Relaxed structures: TiSn3S4Se4

A uniaxial stress strained TiSn3S4Se4 along [001]. Positive strain is tensile. Indices refer to the conventional cell of the ordered crystal (C2/m). The atoms and the rest of the lattice relaxed, so that the only stress is the imposed one.

TiSn3S4Se4 (C2/m), -2.4% uniaxial strain along [001], relaxed in r2SCAN (VASP):
{"group": "C2/m", "cell": {"a": 12.601, "b": 7.711, "c": 7.147, "beta": 122.69}, "sites": [["S", "8j", 0.0048, 0.2716, 0.2658], ["Se", "4i", 0.2438, 0, 0.7567], ["Se", "4i", 0.2463, 0.5, 0.7593], ["Sn", "2b", 0, 0.5, 0], ["Sn", "4f", 0.25, 0.25, 0.5], ["Ti", "2d", 0, 0.5, 0.5]]}

TiSn3S4Se4 (C2/m), -2.4% uniaxial strain along [001], relaxed in PBEsol (GPAW):
{"group": "C2/m", "cell": {"a": 12.428, "b": 7.664, "c": 7.024, "beta": 122.28}, "sites": [["S", "8j", 0.0032, 0.269, 0.2661], ["Se", "4i", 0.2414, 0, 0.7621], ["Se", "4i", 0.2457, 0.5, 0.7662], ["Sn", "2b", 0, 0.5, 0], ["Sn", "4f", 0.25, 0.25, 0.5], ["Ti", "2d", 0, 0.5, 0.5]]}

TiSn3S4Se4 (C2/m), -1.2% uniaxial strain along [001], relaxed in r2SCAN (VASP):
{"group": "C2/m", "cell": {"a": 12.604, "b": 7.701, "c": 7.235, "beta": 123.14}, "sites": [["S", "8j", 0.0041, 0.2725, 0.2654], ["Se", "4i", 0.2436, 0, 0.7546], ["Se", "4i", 0.2475, 0.5, 0.7581], ["Sn", "2b", 0, 0.5, 0], ["Sn", "4f", 0.25, 0.25, 0.5], ["Ti", "2d", 0, 0.5, 0.5]]}

TiSn3S4Se4 (C2/m), -1.2% uniaxial strain along [001], relaxed in PBEsol (GPAW):
{"group": "C2/m", "cell": {"a": 12.416, "b": 7.648, "c": 7.111, "beta": 122.7}, "sites": [["S", "8j", 0.0022, 0.27, 0.2655], ["Se", "4i", 0.241, 0, 0.7588], ["Se", "4i", 0.2472, 0.5, 0.7647], ["Sn", "2b", 0, 0.5, 0], ["Sn", "4f", 0.25, 0.25, 0.5], ["Ti", "2d", 0, 0.5, 0.5]]}

TiSn3S4Se4 (C2/m), +1.2% uniaxial strain along [001], relaxed in r2SCAN (VASP):
{"group": "C2/m", "cell": {"a": 12.61, "b": 7.689, "c": 7.41, "beta": 124.05}, "sites": [["S", "8j", 0.0028, 0.2745, 0.2648], ["Se", "4i", 0.2428, 0, 0.7501], ["Se", "4i", 0.2499, 0.5, 0.7558], ["Sn", "2b", 0, 0.5, 0], ["Sn", "4f", 0.25, 0.25, 0.5], ["Ti", "2d", 0, 0.5, 0.5]]}

TiSn3S4Se4 (C2/m), +1.2% uniaxial strain along [001], relaxed in PBEsol (GPAW):
{"group": "C2/m", "cell": {"a": 12.405, "b": 7.627, "c": 7.284, "beta": 123.59}, "sites": [["S", "8j", 0.0005, 0.2721, 0.2644], ["Se", "4i", 0.24, 0, 0.753], ["Se", "4i", 0.2499, 0, 0.2381], ["Sn", "2b", 0, 0.5, 0], ["Sn", "4f", 0.25, 0.25, 0.5], ["Ti", "2d", 0, 0.5, 0.5]]}

TiSn3S4Se4 (C2/m), +2.4% uniaxial strain along [001], relaxed in r2SCAN (VASP):
{"group": "C2/m", "cell": {"a": 12.613, "b": 7.686, "c": 7.498, "beta": 124.52}, "sites": [["S", "8j", 0.0021, 0.2756, 0.2645], ["Se", "4i", 0.2423, 0, 0.7477], ["Se", "4i", 0.2489, 0, 0.2454], ["Sn", "2b", 0, 0.5, 0], ["Sn", "4f", 0.25, 0.25, 0.5], ["Ti", "2d", 0, 0.5, 0.5]]}

TiSn3S4Se4 (C2/m), +2.4% uniaxial strain along [001], relaxed in PBEsol (GPAW):
{"group": "C2/m", "cell": {"a": 12.404, "b": 7.618, "c": 7.37, "beta": 124.04}, "sites": [["S", "8j", 0.0003, 0.2731, 0.7361], ["Se", "4i", 0.2395, 0, 0.7504], ["Se", "4i", 0.2486, 0, 0.2394], ["Sn", "2b", 0, 0.5, 0], ["Sn", "4f", 0.25, 0.25, 0.5], ["Ti", "2d", 0, 0.5, 0.5]]}

TiSn3S4Se4 (C2/m), +2.4% uniaxial strain along [001], other dimensions held, relaxed in r2SCAN (VASP):
{"group": "C2/m", "cell": {"a": 12.7, "b": 7.693, "c": 7.498, "beta": 124.22}, "sites": [["S", "8j", 0.0036, 0.2756, 0.2659], ["Se", "4i", 0.2439, 0, 0.7494], ["Se", "4i", 0.2493, 0.5, 0.7528], ["Sn", "2b", 0, 0.5, 0], ["Sn", "4f", 0.25, 0.25, 0.5], ["Ti", "2d", 0, 0.5, 0.5]]}

TiSn3S4Se4 (C2/m), +2.4% uniaxial strain along [001], other dimensions held, relaxed in PBEsol (GPAW):
{"group": "C2/m", "cell": {"a": 12.496, "b": 7.638, "c": 7.37, "beta": 123.78}, "sites": [["S", "8j", 0.0013, 0.2735, 0.2654], ["Se", "4i", 0.2412, 0, 0.752], ["Se", "4i", 0.2495, 0.5, 0.7587], ["Sn", "2b", 0, 0.5, 0], ["Sn", "4f", 0.25, 0.25, 0.5], ["Ti", "2d", 0, 0.5, 0.5]]}
